Computed properties of B7NP6 (R3)

This crystal was modelled from Al7NAs6 (R3; itself made from AlAs by substitution) by replacing Al by B, then replacing As by P.

How was it computed?
We optimised the atoms and lattice with plane-wave r2SCAN in our DFT code, keeping the symmetry. We then ran the hybrid HSE06 (our DFT code) on the result. For comparison we relaxed it with PBEsol (our DFT code).

Computing times, on virtual CPUs of a shared Intel Xeon server
Method | k-points | One run
r2SCAN (our DFT code) | 5×5×5 | 77 s on 1 CPU
PBEsol (our DFT code) | 5×5×5 | 75 s on 1 CPU
TASK (VASP) | 5×5×5 | not given
SCAN0 (VASP) | 3×3×3 | not given
HSE06 (our DFT code) | 3×3×3 | 1.8 min on 1 CPU
RPA@r2SCAN (VASP) | n/a | not given
One run is the wall time to compute the 14-atom cell from scratch, at fixed geometry with those k-points, plus any analysis of its bands, orbitals and charges, which differs between methods. The RPA's time for a cell covers about twenty starts of its program, on the primitive cell and several k-meshes, which count as one run.

The formation energy's elemental references include orthorhombic P.

Where are the atoms?
{"space_group": "R3 (No. 146, hexagonal axes)", "abc_angstrom": [8.254, 8.254, 7.645], "angles": [90, 90, 120], "sites": [["N", "3a", 0, 0, 0.7522], ["B", "3a", 0, 0, 0.9658], ["B", "9b", 0.4605, 0.1663, 0.0146], ["B", "9b", 0.2373, 0.186, 0.3296], ["P", "9b", 0.2419, 0.1901, 0.0759], ["P", "9b", 0.0947, 0.48, 0.0906]]}

What is known of its stability?
At 0 K, r2SCAN finds no imaginary vibration at the zone centre. The RPA's numerical error is about 5 meV per atom in a crystal with a clear gap and 15 in one without, or at times three times that, so it doesn't resolve smaller differences. In RPA@r2SCAN (VASP), at the r2SCAN geometry, this crystal's formation energy from the elements is −0.461 eV/atom.

What does the calculation predict?
Property | r2SCAN | HSE06 | PBEsol
Band gap (eV) | 1.76 | 2.34 | 1.46
Formation energy (eV/atom) | −0.431 | n/a | −0.418
Volume per atom (Å³) | 10.74 | n/a | 10.61
Mean static permittivity | 9.0 | n/a | 9.6
Bulk modulus (GPa) | n/a | n/a | 186

In r2SCAN the gap is indirect; the valence edge is mainly B p and P p. SCAN0 typically makes a semiconductor's gap 0.7 eV too wide. The hybrid SCAN0 in the program VASP disagrees on the band gap, giving 3.23 eV. The cohesive energies that follow leave out zero-point motion and spin-orbit coupling. Auxiliary-field quantum Monte Carlo (AFQMC, in our DFT code with VASP) gives a cohesive energy of 5.33 ± 0.06 eV/atom at the r2SCAN geometry, while PBEsol gives 5.81, r2SCAN gives 5.31, Hartree-Fock gives 3.38 and the RPA on Hartree-Fock's orbitals gives 4.96.